Relaxed structures: Zn14FeS6Se9

A second Fe atom was put on Zn sites at different distances from the first, in Fe-doped Zn5S2Se3. All runs used one cell of 30 atoms, in which the atoms and the lattice relaxed.

Zn14FeS6Se9 (P1), spin-polarized, relaxed in HSE06:
30
Lattice="-3.9493 0.0015 5.6052 7.8978 0.0016 5.6045 -1.9745 9.8859 2.8053" pbc="T T T"
Zn -0.002 0.001 0.056
S 0.002 1.938 1.412
Zn 1.978 1.975 2.726
Zn -1.979 6.021 2.848
Se -1.971 0.006 4.205
Se 5.918 0.004 4.204
Se -1.981 3.948 4.194
Se 1.977 3.946 4.195
S -1.98 7.943 4.205
Zn -0.004 7.906 5.518
Zn -0.004 3.858 5.642
Zn 0.005 0.003 5.662
Zn 3.945 0.011 5.665
Zn -3.948 3.857 5.66
Zn 3.951 3.853 5.652
S 0.003 1.944 7.01
S 3.944 1.943 7.019
Se -3.947 5.935 7.005
Se -0.001 5.932 6.98
Se 3.947 5.933 6.984
Se 0.002 9.88 6.999
Zn 1.971 1.982 8.337
Zn 5.922 1.979 8.331
Zn -1.969 6.021 8.455
Fe 1.972 6.048 8.471
Se 1.977 3.947 9.817
S -1.972 7.944 9.811
S 1.977 7.968 9.843
Zn -0.006 7.918 11.142
Zn 3.958 7.916 11.15

Zn14FeS6Se9 (P1), spin-polarized, relaxed in PBEsol:
30
Lattice="-3.8959 -0.0017 5.5202 7.7935 -0.0006 5.5214 -1.947 9.7524 2.7578" pbc="T T T"
S 0.001 1.911 1.387
Zn 1.95 1.951 2.681
Zn -1.96 5.945 2.804
Zn -1.947 9.75 2.817
Se -1.949 3.898 4.133
Se 1.953 3.898 4.132
S -1.947 7.835 4.145
Zn 0.003 7.794 5.436
Zn 0.003 -0.001 5.579
Zn -3.898 3.8 5.571
Zn 0.002 3.807 5.568
Zn 3.904 3.808 5.572
S 0.004 1.915 6.908
S 3.897 1.914 6.91
Se -3.899 5.851 6.894
Se 0.026 5.852 6.904
Se 3.86 5.855 6.909
Se -3.894 9.75 6.892
Se 0.004 9.748 6.891
Zn 1.949 1.957 8.209
Zn 5.846 1.95 8.203
Zn -1.944 5.944 8.326
Fe 1.941 5.954 8.344
Zn 1.95 9.749 8.341
Se 1.953 3.927 9.643
Se 1.95 -0.001 9.655
S -1.943 7.836 9.663
S 1.955 7.817 9.654
Zn 0.007 7.793 10.958
Zn 3.897 7.796 10.959

Zn14FeS6Se9 (P1), spin-polarized, relaxed in r2SCAN:
30
Lattice="-3.9205 0.0007 5.5696 7.8404 0.0011 5.5692 -1.9599 9.8149 2.7863" pbc="T T T"
Zn -0.002 0.001 0.058
S 0.002 1.923 1.403
Zn 1.964 1.96 2.707
Zn -1.968 5.979 2.83
Se -1.958 0.004 4.178
Se 5.876 0.005 4.177
Se -1.966 3.92 4.168
Se 1.964 3.918 4.167
S -1.965 7.885 4.178
Zn -0.002 7.846 5.481
Zn 0.006 0.002 5.627
Zn 3.916 0.006 5.63
Zn -3.922 3.827 5.623
Zn -0.003 3.83 5.608
Zn 3.924 3.824 5.617
Se 0.013 5.889 6.942
Se 3.905 5.89 6.947
S 0.003 1.93 6.966
S 3.916 1.927 6.974
Se -3.918 5.892 6.961
Se 0.003 9.808 6.953
Zn 1.957 1.97 8.283
Zn 5.879 1.964 8.277
Zn -1.951 5.979 8.402
Fe 1.958 6.006 8.42
Se 1.962 3.931 9.748
S -1.957 7.887 9.747
S 1.962 7.899 9.774
Zn -0.004 7.857 11.068
Zn 3.927 7.856 11.074

Zn14FeS6Se9 (P1), spin-polarized, relaxed in r2SCAN+rVV10:
30
Lattice="-3.9034 0.0006 5.5465 7.8061 0.0011 5.5461 -1.9513 9.7726 2.7747" pbc="T T T"
Zn -0.002 0.001 0.057
S 0.002 1.914 1.398
Zn 1.956 1.952 2.695
Zn -1.96 5.954 2.818
Se -1.958 3.904 4.149
Se 1.956 3.901 4.15
Se -1.949 0.004 4.161
Se 5.85 0.006 4.16
S -1.957 7.852 4.161
Zn -0.002 7.812 5.457
Zn 0.006 0.002 5.604
Zn 3.898 0.005 5.607
Zn -3.905 3.809 5.601
Zn -0.003 3.812 5.584
Zn 3.907 3.806 5.594
S 0.004 1.921 6.938
S 3.898 1.918 6.947
Se -3.901 5.865 6.932
Se 0.013 5.863 6.913
Se 3.887 5.864 6.917
Se 0.003 9.765 6.924
Zn 1.948 1.963 8.249
Zn 5.854 1.955 8.242
Zn -1.941 5.954 8.367
Fe 1.949 5.983 8.386
Se 1.953 3.916 9.707
S -1.948 7.854 9.707
S 1.954 7.867 9.735
Zn -0.004 7.823 11.022
Zn 3.91 7.822 11.028

Zn13Fe2S6Se9 (P1), close pair, spin-polarized, relaxed in HSE06:
30
Lattice="-3.9577 -0.005 5.6019 7.9149 0.0147 5.6018 -1.9625 9.895 2.8038" pbc="T T T"
Zn 0.004 0.007 0.062
S 0.01 1.943 1.418
Zn 1.988 1.977 2.732
Zn -1.982 6.024 2.843
Se -1.971 0.005 4.206
Se 1.986 3.948 4.2
Se -1.979 3.951 4.194
S -1.97 7.949 4.2
Zn -0.008 7.912 5.524
Zn 0 3.861 5.643
Zn 0.005 0.007 5.66
Zn 3.973 0.026 5.652
Zn -3.952 3.853 5.656
Zn 3.965 3.864 5.658
S 0.007 1.945 7.013
S 3.96 1.952 7.016
Se -3.956 5.933 6.998
Se 0.002 5.936 6.986
Se 3.957 5.944 6.977
Se 0.023 9.889 7.005
Zn 1.984 1.993 8.334
Zn 5.941 1.993 8.328
Zn -1.98 6.01 8.446
Fe 1.985 6.051 8.472
Se 1.993 0.019 9.799
Se 1.984 3.955 9.818
S -1.999 7.939 9.797
S 2.029 7.997 9.831
Fe 0.002 7.936 11.087
Zn 3.995 7.935 11.147

Zn13Fe2S6Se9 (P1), close pair, spin-polarized, relaxed in PBEsol:
30
Lattice="-3.887 -0.0373 5.4778 7.8146 0.0334 5.5065 -1.8846 9.7452 2.7146" pbc="T T T"
S 0.015 1.91 1.363
Zn 1.965 1.954 2.659
Zn -1.892 9.739 2.753
Se -1.913 -0.008 4.117
Se 1.987 0.004 4.113
Se -1.925 3.892 4.094
Se 1.98 3.902 4.107
S -1.865 7.828 4.092
Zn 0.078 7.795 5.387
Zn 3.97 0.034 5.514
Zn -3.879 3.771 5.517
Zn 0.027 3.792 5.528
Zn 3.914 3.851 5.582
Se -3.874 5.826 6.822
S 0.039 1.902 6.867
S 3.94 1.931 6.869
Se 0.06 5.847 6.855
Se 3.847 5.907 6.904
Zn 1.989 1.921 8.167
Zn 5.886 1.972 8.162
Zn -1.926 5.906 8.253
Zn 5.86 5.97 8.263
Zn -1.846 9.729 8.268
Fe 1.873 5.995 8.411
Se 1.972 3.903 9.598
S -1.849 7.8 9.585
S 2.081 7.9 9.608
Fe 0.12 7.656 10.76
Zn 4.02 7.82 10.897
Se 0.129 9.646 12.237

Zn13Fe2S6Se9 (P1), close pair, spin-polarized, relaxed in r2SCAN+rVV10:
30
Lattice="-3.9022 -0.0045 5.5561 7.8109 0.0092 5.561 -1.9397 9.7606 2.7782" pbc="T T T"
Zn 0.008 0.006 0.066
S 0.011 1.916 1.408
Zn 1.966 1.952 2.705
Zn -1.956 5.943 2.825
Se -1.948 0.005 4.164
Se -1.95 3.897 4.161
Se 1.965 3.9 4.162
S -1.942 7.842 4.171
Zn 0.006 7.804 5.472
Zn 0.007 0.005 5.604
Zn 3.918 0.015 5.622
Zn -3.898 3.798 5.61
Zn 0.006 3.802 5.595
Zn 3.912 3.82 5.619
Se -3.902 5.854 6.937
Se 0.018 5.851 6.925
Se 3.893 5.881 6.945
Se 0.027 9.755 6.94
S 0.013 1.913 6.954
S 3.905 1.926 6.966
Se 3.929 9.757 6.956
Zn 1.957 1.952 8.269
Zn 5.861 1.963 8.259
Zn -1.946 5.936 8.372
Fe 1.943 5.967 8.415
Se 1.958 3.901 9.737
S -1.948 7.84 9.707
S 1.976 7.866 9.747
Fe -0.006 7.818 11.006
Zn 3.926 7.821 11.047

Zn13Fe2S6Se9 (P1), far pair, spin-polarized, relaxed in HSE06:
30
Lattice="-3.9597 -0.0125 5.5878 7.9189 0.027 5.5875 -1.9469 9.9104 2.7951" pbc="T T T"
S 0.01 1.943 1.398
Zn 1.99 1.99 2.712
Zn -1.959 6.033 2.837
Zn -1.945 9.906 2.843
Se 1.986 0.015 4.178
Se -1.974 3.951 4.177
Se 1.991 3.96 4.187
S -1.952 7.959 4.194
Zn 0.018 7.928 5.519
Zn 3.964 0.035 5.632
Zn -3.946 3.858 5.638
Zn 0.004 3.886 5.623
Zn 3.969 3.889 5.644
S 0.023 1.978 6.995
S 3.97 1.968 6.993
Se -3.944 5.94 6.972
Se 0.001 5.946 6.977
Se 3.983 5.978 6.976
Se -3.923 9.898 6.982
Zn 1.997 1.993 8.314
Zn 5.951 1.999 8.303
Zn -1.973 6.015 8.428
Fe 1.988 6.063 8.451
Fe -1.941 9.909 8.482
Se 1.985 3.958 9.783
S -1.964 7.93 9.793
S 2.017 8.011 9.787
Zn 0.031 7.93 11.097
Zn 3.991 7.954 11.102
Se 0.035 9.915 12.56

Zn13Fe2S6Se9 (P1), far pair, spin-polarized, relaxed in PBEsol:
30
Lattice="-3.8938 -0.0018 5.5111 7.7896 -0.0024 5.5125 -1.9474 9.7483 2.752" pbc="T T T"
S 0.002 1.909 1.38
Zn 1.95 1.941 2.677
Zn -1.954 5.942 2.799
Zn -1.941 9.745 2.803
Se -1.914 -0.002 4.144
Se -1.946 3.895 4.126
Se 1.948 3.893 4.125
S -1.946 7.833 4.135
Zn 0.006 7.797 5.426
Zn 3.886 -0.001 5.563
Zn -3.896 3.8 5.559
Zn 0 3.805 5.567
Zn 3.899 3.801 5.56
S 0.002 1.893 6.884
S 3.897 1.91 6.898
Se 3.863 5.849 6.895
Se -3.897 5.853 6.876
Se 0.03 5.855 6.902
Se -0.039 9.743 6.901
Zn 5.846 1.942 8.189
Zn 1.945 1.953 8.189
Zn -1.948 5.942 8.315
Fe 1.947 5.95 8.327
Fe -1.95 9.744 8.356
Se 1.948 -0.004 9.635
Se 1.949 3.921 9.623
S 1.949 7.818 9.629
S -1.942 7.852 9.633
Zn 0.005 7.787 10.934
Zn 3.891 7.801 10.935

Zn13Fe2S6Se9 (P1), far pair, spin-polarized, relaxed in r2SCAN:
30
Lattice="-3.931 -0.0174 5.5446 7.8614 0.0343 5.5441 -1.9224 9.8339 2.772" pbc="T T T"
S 0.012 1.928 1.384
Zn 1.979 1.972 2.685
Zn -1.943 5.988 2.814
Zn -1.917 9.827 2.819
Se -1.957 3.919 4.144
Se 1.958 0.018 4.156
Se 1.981 3.93 4.152
S -1.928 7.897 4.162
Zn 0.027 7.87 5.477
Zn 3.934 0.035 5.588
Zn -3.917 3.825 5.592
Zn 0.008 3.852 5.581
Zn 3.944 3.863 5.602
S 0.028 1.951 6.935
S 3.946 1.954 6.94
Se -3.911 5.891 6.917
Se 0.018 5.9 6.931
Se 3.945 5.94 6.926
Se -3.87 9.816 6.936
Zn 1.985 1.981 8.247
Zn 5.913 1.986 8.238
Zn -1.952 5.97 8.364
Fe 1.978 6.022 8.386
Fe -1.917 9.832 8.422
Se 1.97 3.943 9.698
S -1.946 7.88 9.711
S 2.012 7.942 9.701
Zn 0.039 7.868 11
Zn 3.969 7.898 11.011
Se 0.047 9.838 12.459

Zn13Fe2S6Se9 (P1), far pair, spin-polarized, relaxed in r2SCAN+rVV10:
30
Lattice="-3.9142 -0.0185 5.5202 7.8276 0.0363 5.5197 -1.9114 9.7919 2.7596" pbc="T T T"
S 0.013 1.919 1.377
Zn 1.972 1.964 2.671
Zn -1.934 5.963 2.802
Zn -1.906 9.785 2.806
Se 1.949 0.019 4.138
Se -1.948 3.902 4.124
Se 1.974 3.913 4.133
S -1.917 7.864 4.144
Zn 0.029 7.836 5.453
Zn 3.917 0.036 5.562
Zn -3.899 3.807 5.568
Zn 0.008 3.835 5.556
Zn 3.928 3.847 5.579
S 0.029 1.943 6.905
S 3.931 1.946 6.911
Se -3.893 5.865 6.886
Se 0.019 5.874 6.9
Se 3.929 5.916 6.896
Se -3.849 9.774 6.906
Zn 1.978 1.974 8.211
Zn 5.89 1.978 8.201
Zn -1.943 5.945 8.328
Fe 1.971 5.999 8.35
Fe -1.905 9.789 8.387
Se 1.962 3.929 9.655
S -1.936 7.846 9.669
S 2.006 7.911 9.659
Zn 0.042 7.834 10.949
Zn 3.955 7.866 10.962
Se 0.05 9.796 12.403
